Relaxed structures: AgZnPS4

Films of AgZnPS4 with (100) faces were cut to different thicknesses. Each has the bulk's composition, and bare surfaces. The in-plane lattice was held at the bulk's, and all atoms relaxed.

AgZnPS4 (I-4), relaxed in r2SCAN (VASP):
{"group": "I-4", "cell": {"a": 5.784, "c": 9.271}, "sites": [["Ag", "2a", 0, 0, 0], ["P", "2d", 0, 0.5, 0.75], ["S", "8g", 0.2028, 0.2696, 0.6392], ["Zn", "2b", 0, 0, 0.5]]}

The (100) surface of AgZnPS4 (I-4), 5.7 Å film, relaxed in r2SCAN (VASP):
14
Lattice="9.2706 0 0 0 5.7844 0 0 0 18.496" pbc="T T F"
S 5.905 4.674 6.376
S 8.298 1.063 6.737
P 6.956 5.672 7.711
Ag 5.017 3.126 8.085
Zn 8.72 2.564 8.365
S 5.973 1.141 9.091
S 7.802 4.428 9.2
S 3.167 4.248 9.296
S 1.337 1.751 9.405
Zn 4.084 0.328 10.131
Ag 0.382 5.55 10.411
P 2.321 3.005 10.785
S 3.662 1.829 11.759
S 1.27 4.002 12.12

The (100) surface of AgZnPS4 (I-4), 5.7 Å film, relaxed in PBEsol (VASP):
14
Lattice="9.2959 0 0 0 5.6715 0 0 0 18.496" pbc="T T F"
S 5.938 4.528 6.395
S 8.334 1.039 6.751
P 6.98 5.551 7.73
Ag 5.014 3.098 8.14
Zn 8.743 2.491 8.421
S 6.006 1.152 9.112
S 3.141 4.181 9.226
S 7.789 4.326 9.27
S 1.358 1.684 9.384
Zn 4.095 0.344 10.075
Ag 0.366 5.409 10.356
P 2.332 2.956 10.766
S 3.686 1.797 11.745
S 1.29 3.98 12.101

The (100) surface of AgZnPS4 (I-4), 8.5 Å film, relaxed in r2SCAN (VASP):
21
Lattice="9.2706 0 0 0 5.7844 0 0 0 21.3316" pbc="T T F"
S 5.917 4.599 6.334
S 8.216 1.062 6.646
P 6.938 5.634 7.669
Ag 4.993 3.083 8.022
Zn 8.693 2.54 8.263
S 5.912 1.081 9.019
S 7.885 4.431 9.111
S 1.334 1.72 9.294
S 3.346 4.231 9.49
Ag 0.099 0 10.666
Zn 4.661 0 10.666
P 2.331 2.892 10.666
S 3.346 1.553 11.842
S 1.334 4.064 12.037
S 7.885 1.354 12.22
S 5.912 4.704 12.312
Zn 8.693 3.245 13.069
Ag 4.993 2.701 13.31
P 6.938 0.151 13.663
S 8.216 4.722 14.685
S 5.917 1.186 14.998

The (100) surface of AgZnPS4 (I-4), 8.5 Å film, relaxed in PBEsol (VASP):
21
Lattice="9.2959 0 0 0 5.6715 0 0 0 21.3316" pbc="T T F"
S 5.96 4.44 6.365
S 8.264 1.021 6.685
P 6.964 5.498 7.707
Ag 5.003 3.055 8.1
Zn 8.699 2.454 8.346
S 5.948 1.086 9.051
S 7.861 4.317 9.21
S 1.347 1.639 9.299
S 3.343 4.176 9.464
Ag 0.074 0 10.666
Zn 4.686 0 10.666
P 2.337 2.836 10.666
S 3.343 1.496 11.868
S 1.347 4.033 12.033
S 7.861 1.355 12.121
S 5.948 4.585 12.281
Zn 8.699 3.217 12.986
Ag 5.003 2.616 13.232
P 6.964 0.173 13.625
S 8.264 4.65 14.647
S 5.96 1.231 14.966

The (100) surface of AgZnPS4 (I-4), 11.3 Å film, relaxed in r2SCAN (VASP):
28
Lattice="9.2706 0 0 0 5.7844 0 0 0 24.1671" pbc="T T F"
S 5.877 4.618 6.318
S 8.225 1.048 6.617
P 6.938 5.63 7.637
Ag 4.988 3.083 8.021
Zn 8.709 2.516 8.248
S 5.951 1.095 9.01
S 7.863 4.408 9.077
S 1.368 1.699 9.247
S 3.308 4.249 9.445
Ag 0.051 0.033 10.571
Zn 4.642 0.01 10.596
P 2.326 2.893 10.639
S 3.403 1.592 11.797
S 1.246 4.034 11.942
S 5.882 4.642 12.225
S 8.038 1.3 12.37
P 6.961 0 13.528
Zn 0.007 2.883 13.571
Ag 4.686 2.859 13.596
S 7.943 4.427 14.722
S 6.004 1.194 14.92
S 3.227 4.269 15.09
S 1.316 1.797 15.157
Zn 4.073 0.376 15.919
Ag 0.353 5.593 16.146
P 2.302 3.047 16.53
S 3.59 1.844 17.55
S 1.241 4.059 17.85

The (100) surface of AgZnPS4 (I-4), 11.3 Å film, relaxed in PBEsol (VASP):
28
Lattice="9.2959 0 0 0 5.6715 0 0 0 24.1671" pbc="T T F"
S 5.909 4.48 6.38
S 8.266 1.025 6.682
P 6.961 5.511 7.704
Ag 4.996 3.064 8.126
Zn 8.734 2.445 8.355
S 5.986 1.111 9.076
S 7.838 4.302 9.198
S 1.387 1.62 9.273
S 3.299 4.194 9.445
Ag 0.036 0.032 10.579
Zn 4.663 0.01 10.615
P 2.334 2.834 10.669
S 3.407 1.539 11.848
S 1.258 4.005 11.96
S 5.906 4.502 12.207
S 8.055 1.297 12.319
P 6.981 0.001 13.499
Zn 0.015 2.825 13.552
Ag 4.684 2.804 13.588
S 7.947 4.314 14.722
S 6.035 1.216 14.894
S 3.19 4.206 14.969
S 1.338 1.724 15.091
Zn 4.086 0.391 15.812
Ag 0.348 5.443 16.041
P 2.313 2.996 16.463
S 3.618 1.811 17.485
S 1.261 4.028 17.787

The (100) surface of AgZnPS4 (I-4), 14.2 Å film, relaxed in r2SCAN (VASP):
35
Lattice="9.2706 0 0 0 5.7844 0 0 0 27.0027" pbc="T T F"
S 5.882 4.619 6.284
S 8.216 1.06 6.583
P 6.937 5.635 7.606
Ag 4.992 3.08 7.979
Zn 8.704 2.522 8.217
S 5.942 1.092 8.979
S 7.874 4.418 9.043
S 1.351 1.696 9.227
S 3.315 4.238 9.416
Ag 0.042 0.03 10.575
P 2.326 2.886 10.606
Zn 4.646 5.784 10.576
S 3.379 1.569 11.768
S 1.274 4.044 11.925
S 5.923 4.616 12.17
S 7.993 1.324 12.327
P 6.952 0 13.501
Ag 4.65 2.892 13.501
Zn 9.261 2.892 13.501
S 7.993 4.461 14.676
S 5.923 1.169 14.833
S 1.274 1.74 15.078
S 3.379 4.215 15.234
Zn 4.646 0.001 16.426
P 2.326 2.899 16.396
Ag 0.042 5.754 16.427
S 3.315 1.547 17.587
S 1.351 4.088 17.776
S 7.874 1.366 17.96
S 5.942 4.692 18.023
Zn 8.704 3.263 18.786
Ag 4.992 2.704 19.024
P 6.937 0.15 19.397
S 8.216 4.725 20.419
S 5.882 1.166 20.718

The (100) surface of AgZnPS4 (I-4), 14.2 Å film, relaxed in PBEsol (VASP):
35
Lattice="9.2959 0 0 0 5.6715 0 0 0 27.0027" pbc="T T F"
S 5.911 4.481 6.377
S 8.254 1.036 6.672
P 6.958 5.517 7.701
Ag 5.001 3.064 8.119
Zn 8.728 2.455 8.341
S 5.978 1.11 9.075
S 7.85 4.313 9.19
S 1.368 1.624 9.279
S 3.308 4.188 9.449
Ag 0.033 0.03 10.608
Zn 4.675 0 10.632
P 2.333 2.831 10.664
S 3.377 1.515 11.847
S 1.284 4.016 11.973
S 5.957 4.473 12.175
S 8.004 1.318 12.298
P 6.973 0 13.501
Ag 4.658 2.836 13.501
Zn 9.279 2.836 13.501
S 8.004 4.354 14.705
S 5.957 1.198 14.828
S 1.284 1.656 15.03
S 3.377 4.157 15.155
P 2.333 2.841 16.339
Zn 4.675 0 16.37
Ag 0.033 5.642 16.395
S 3.308 1.484 17.553
S 1.368 4.048 17.724
S 7.85 1.358 17.813
S 5.978 4.562 17.927
Zn 8.728 3.216 18.662
Ag 5.001 2.608 18.884
P 6.958 0.155 19.301
S 8.254 4.636 20.331
S 5.911 1.191 20.626
